Relaxed structures: PtPd

Biaxial strain was applied to PtPd in the (001) plane. Positive strain is tensile. The atoms and the rest of the lattice relaxed, so that the only stress is the imposed one.

PtPd (P4/mmm), -0.75% biaxial strain in the (001) plane, relaxed in PBE (VASP):
{"group": "P4/mmm", "cell": {"a": 2.772, "c": 3.986}, "sites": [["Pd", "1d", 0.5, 0.5, 0.5], ["Pt", "1a", 0, 0, 0]]}

PtPd (P4/mmm), +0.75% biaxial strain in the (001) plane, relaxed in PBE (VASP):
{"group": "P4/mmm", "cell": {"a": 2.814, "c": 3.903}, "sites": [["Pd", "1d", 0.5, 0.5, 0.5], ["Pt", "1a", 0, 0, 0]]}

PtPd (P4/mmm), +1.5% biaxial strain in the (001) plane, relaxed in PBE (VASP):
{"group": "P4/mmm", "cell": {"a": 2.835, "c": 3.863}, "sites": [["Pd", "1d", 0.5, 0.5, 0.5], ["Pt", "1a", 0, 0, 0]]}

PtPd (P4/mmm), +1.5% biaxial strain in the (001) plane, other dimensions held, relaxed in PBE (VASP):
{"group": "P4/mmm", "cell": {"a": 2.835, "c": 3.944}, "sites": [["Pd", "1d", 0.5, 0.5, 0.5], ["Pt", "1a", 0, 0, 0]]}
